Relaxed structures: CuHg2BS4

A uniaxial stress strained CuHg2BS4 along [100]. Positive strain is tensile. The atoms and the rest of the lattice relaxed, so that the only stress is the imposed one.

CuHg2BS4 (I-4), relaxed in vdW-DF3-opt1 (Quantum ESPRESSO):
{"group": "I-4", "cell": {"a": 5.488, "c": 10.114}, "sites": [["B", "2c", 0, 0.5, 0.25], ["Cu", "2a", 0, 0, 0], ["Hg", "2b", 0, 0, 0.5], ["Hg", "2d", 0, 0.5, 0.75], ["S", "8g", 0.1771, 0.2788, 0.1357]]}

CuHg2BS4 (I-4), -0.75% uniaxial strain along [100], relaxed in r2SCAN (our DFT code):
{"group": "C2", "cell": {"a": 7.751, "b": 10.223, "c": 5.454, "beta": 134.7}, "sites": [["B", "2b", 0, 0.2498, 0.5], ["Cu", "2a", 0, 0.9991, 0], ["Hg", "2a", 0, 0.501, 0], ["Hg", "2b", 0, 0.7503, 0.5], ["S", "4c", 0.1784, 0.1362, 0.4571], ["S", "4c", 0.2202, 0.3637, 0.899]]}

CuHg2BS4 (I-4), -0.75% uniaxial strain along [100], relaxed in PBEsol (our DFT code):
{"group": "C2", "cell": {"a": 7.674, "b": 10.162, "c": 5.4, "beta": 134.7}, "sites": [["B", "2b", 0, 0.2499, 0.5], ["Cu", "2a", 0, 0.999, 0], ["Hg", "2a", 0, 0.5011, 0], ["Hg", "2b", 0, 0.7502, 0.5], ["S", "4c", 0.1788, 0.1357, 0.4564], ["S", "4c", 0.2213, 0.3641, 0.9006]]}

CuHg2BS4 (I-4), -0.75% uniaxial strain along [100], relaxed in HSE06 (our DFT code):
{"group": "C2", "cell": {"a": 7.699, "b": 10.408, "c": 5.417, "beta": 134.71}, "sites": [["B", "2b", 0, 0.2499, 0.5], ["Cu", "2a", 0, 0.9993, 0], ["Hg", "2a", 0, 0.5008, 0], ["Hg", "2b", 0, 0.7503, 0.5], ["S", "4c", 0.1825, 0.1379, 0.4638], ["S", "4c", 0.2177, 0.362, 0.9004]]}

CuHg2BS4 (I-4), +0.75% uniaxial strain along [100], relaxed in r2SCAN (our DFT code):
{"group": "C2", "cell": {"a": 7.79, "b": 10.151, "c": 5.482, "beta": 134.71}, "sites": [["B", "2b", 0, 0.7502, 0.5], ["Cu", "2a", 0, 0.0009, 0], ["Hg", "2a", 0, 0.499, 0], ["Hg", "2b", 0, 0.2496, 0.5], ["S", "4c", 0.1782, 0.864, 0.4573], ["S", "4c", 0.2198, 0.6361, 0.8985]]}

CuHg2BS4 (I-4), +0.75% uniaxial strain along [100], relaxed in PBEsol (our DFT code):
{"group": "C2", "cell": {"a": 7.712, "b": 10.092, "c": 5.426, "beta": 134.71}, "sites": [["B", "2b", 0, 0.7501, 0.5], ["Cu", "2a", 0, 0.001, 0], ["Hg", "2a", 0, 0.4989, 0], ["Hg", "2b", 0, 0.2497, 0.5], ["S", "4c", 0.1787, 0.8645, 0.4566], ["S", "4c", 0.221, 0.6357, 0.9002]]}

CuHg2BS4 (I-4), +0.75% uniaxial strain along [100], relaxed in HSE06 (our DFT code):
{"group": "C2", "cell": {"a": 7.738, "b": 10.337, "c": 5.446, "beta": 134.72}, "sites": [["B", "2b", 0, 0.7502, 0.5], ["Cu", "2a", 0, 0.0007, 0], ["Hg", "2a", 0, 0.4992, 0], ["Hg", "2b", 0, 0.2496, 0.5], ["S", "4c", 0.1824, 0.8623, 0.4641], ["S", "4c", 0.2173, 0.6378, 0.8999]]}

CuHg2BS4 (I-4), +1.5% uniaxial strain along [100], relaxed in r2SCAN (our DFT code):
{"group": "C2", "cell": {"a": 7.809, "b": 10.116, "c": 5.468, "beta": 134.42}, "sites": [["B", "2b", 0, 0.7503, 0.5], ["Cu", "2a", 0, 0.0019, 0], ["Hg", "2a", 0, 0.4979, 0], ["Hg", "2b", 0, 0.2492, 0.5], ["S", "4c", 0.1779, 0.8642, 0.4566], ["S", "4c", 0.2191, 0.6361, 0.8979]]}

CuHg2BS4 (I-4), +1.5% uniaxial strain along [100], relaxed in PBEsol (our DFT code):
{"group": "C2", "cell": {"a": 7.731, "b": 10.057, "c": 5.412, "beta": 134.42}, "sites": [["B", "2b", 0, 0.7502, 0.5], ["Cu", "2a", 0, 0.002, 0], ["Hg", "2a", 0, 0.4978, 0], ["Hg", "2b", 0, 0.2495, 0.5], ["S", "4c", 0.1784, 0.8646, 0.4559], ["S", "4c", 0.2203, 0.6356, 0.8997]]}

CuHg2BS4 (I-4), +1.5% uniaxial strain along [100], relaxed in vdW-DF3-opt1 (Quantum ESPRESSO):
{"group": "C2", "cell": {"a": 7.799, "b": 10.039, "c": 5.461, "beta": 134.43}, "sites": [["B", "2b", 0, 0.7503, 0.5], ["Cu", "2a", 0, 0.0022, 0], ["Hg", "2a", 0, 0.4975, 0], ["Hg", "2b", 0, 0.2494, 0.5], ["S", "4c", 0.1764, 0.8647, 0.4543], ["S", "4c", 0.2196, 0.6356, 0.8972]]}

CuHg2BS4 (I-4), +1.5% uniaxial strain along [100], relaxed in HSE06 (our DFT code):
{"group": "C2", "cell": {"a": 7.757, "b": 10.305, "c": 5.431, "beta": 134.43}, "sites": [["B", "2b", 0, 0.7503, 0.5], ["Cu", "2a", 0, 0.0016, 0], ["Hg", "2a", 0, 0.4984, 0], ["Hg", "2b", 0, 0.2493, 0.5], ["S", "4c", 0.1822, 0.8625, 0.4636], ["S", "4c", 0.2166, 0.6378, 0.8994]]}

CuHg2BS4 (I-4), +1.5% uniaxial strain along [100], other dimensions held, relaxed in r2SCAN (our DFT code):
{"group": "C2", "cell": {"a": 7.83, "b": 10.188, "c": 5.495, "beta": 134.57}, "sites": [["B", "2b", 0, 0.7503, 0.5], ["Cu", "2a", 0, 0.0013, 0], ["Hg", "2a", 0, 0.4986, 0], ["Hg", "2b", 0, 0.2493, 0.5], ["S", "4c", 0.1781, 0.864, 0.4573], ["S", "4c", 0.2191, 0.6363, 0.8977]]}

CuHg2BS4 (I-4), +1.5% uniaxial strain along [100], other dimensions held, relaxed in PBEsol (our DFT code):
{"group": "C2", "cell": {"a": 7.752, "b": 10.128, "c": 5.44, "beta": 134.57}, "sites": [["B", "2b", 0, 0.75, 0.5], ["Cu", "2a", 0, 0.0014, 0], ["Hg", "2a", 0, 0.4986, 0], ["Hg", "2b", 0, 0.2499, 0.5], ["S", "4c", 0.1785, 0.8644, 0.4566], ["S", "4c", 0.2204, 0.6357, 0.8996]]}

CuHg2BS4 (I-4), +1.5% uniaxial strain along [100], other dimensions held, relaxed in HSE06 (our DFT code):
{"group": "C2", "cell": {"a": 7.776, "b": 10.376, "c": 5.458, "beta": 134.57}, "sites": [["B", "2b", 0, 0.75, 0.5], ["Cu", "2a", 0, 0.001, 0], ["Hg", "2a", 0, 0.499, 0], ["Hg", "2b", 0, 0.25, 0.5], ["S", "4c", 0.1823, 0.8621, 0.4645], ["S", "4c", 0.2166, 0.6379, 0.8995]]}
